Trigonal LaInGa from first principles

The starting structure is a calculated one from the Alexandria database (agm001267920).

PBEsol: plane-wave DFT (our DFT code), gave the structure
HSE06: hybrid DFT (our DFT code), relaxed for itself
PET-MAD-S 1.6: machine-learned potential, relaxed for itself
r2SCAN: meta-GGA DFT (GPAW), relaxed for itself

Computing times, on virtual CPUs of a shared AMD EPYC server
Method | k-points | One run
PBEsol (our DFT code) | 10×10×9 | 22 s on 1 CPU
r2SCAN (GPAW) | 10×10×9 | not given
HSE06 (our DFT code) | 8×8×7 | 53 s on 2 CPUs
PET-MAD-S 1.6 | n/a | under 1 s on 1 CPU
One run is the wall time to compute the 3-atom cell from scratch, at fixed geometry with those k-points, plus any analysis of its bands, orbitals and charges, which differs between methods.

The Fermi velocity is from interpolated bands, which at times puts it 10 to 20% too low. HSE06 tends to make a metal's bands too wide and its moments too large, so a GGA is often nearer to measurement. The density of states is a broadened average over interpolated bands, and can be 20% or more from the value at the Fermi level itself.

data_LaInGa
_symmetry_space_group_name_H-M 'P3m1'
_symmetry_Int_Tables_number 156
_cell_length_a 4.531
_cell_length_b 4.531
_cell_length_c 4.351
_cell_angle_alpha 90
_cell_angle_beta 90
_cell_angle_gamma 120
loop_
_atom_site_label
_atom_site_fract_x
_atom_site_fract_y
_atom_site_fract_z
Ga1 0.6667 0.3333 0.582
In1 0.3333 0.6667 0.4783
La1 0 0 0.0028

At 0 K, PBEsol finds no imaginary vibration at the zone centre.

Property | PBEsol | HSE06 | PET-MAD-S 1.6 | r2SCAN
Formation energy (eV/atom) | −0.591 | −0.696 | −0.738 | −0.721
Volume per atom (Å³) | 25.79 | 26.86 | 26.14 | 26.83
Bulk modulus (GPa) | 61 | 60 | 66 | n/a
Density of states at E_F (states/eV per atom) | 0.54 | 0.40 | n/a | 0.48
Shear modulus (GPa) | 40 | 45 | 35 | n/a
Debye temperature from elasticity (K) | 267 | 286 | 251 | n/a
Highest phonon at Γ (cm⁻¹) | 206 | 215 | 193 | n/a
Mean Fermi velocity (10⁵ m/s) | 4.4 | 6.1 | n/a | 5.0

It has no band gap in PBEsol. It has none in HSE06 either. r2SCAN-L in the program VASP has no result, as it failed a test of convergence.